Relaxed structures: GeSi3

In GeSi3, every Ge atom was replaced by C or Sn. Each began in the structure of GeSi3, and the atoms and the lattice relaxed within its symmetry.

GeSi3 (Pmma), relaxed in PBE (VASP):
{"group": "Pmma", "cell": {"a": 3.911, "b": 3.914, "c": 11.067}, "sites": [["Ge", "2f", 0.25, 0.5, 0.933], ["Si", "2e", 0.25, 0, 0.3163], ["Si", "2e", 0.25, 0, 0.8058], ["Si", "2f", 0.25, 0.5, 0.4388]]}

CSi3 (Pmma), unstable to distortion according to a learned potential, relaxed in PBE (VASP):
{"group": "Pmma", "cell": {"a": 3.698, "b": 3.351, "c": 10.18}, "sites": [["C", "2f", 0.25, 0.5, 0.9555], ["Si", "2e", 0.25, 0, 0.2774], ["Si", "2e", 0.25, 0, 0.8604], ["Si", "2f", 0.25, 0.5, 0.4323]]}

SnSi3 (Pmma), relaxed in PBE (VASP):
{"group": "Pmma", "cell": {"a": 3.993, "b": 4.084, "c": 11.639}, "sites": [["Si", "2e", 0.25, 0, 0.3319], ["Si", "2e", 0.25, 0, 0.7814], ["Si", "2f", 0.25, 0.5, 0.4429], ["Sn", "2f", 0.25, 0.5, 0.9162]]}

SnSi3 (Pmma), held on the lattice of GeSi3, relaxed in PBE (VASP):
{"group": "Pmma", "cell": {"a": 3.914, "b": 3.917, "c": 11.046}, "sites": [["Si", "2e", 0.25, 0, 0.3319], ["Si", "2e", 0.25, 0, 0.7792], ["Si", "2f", 0.25, 0.5, 0.444], ["Sn", "2f", 0.25, 0.5, 0.9165]]}
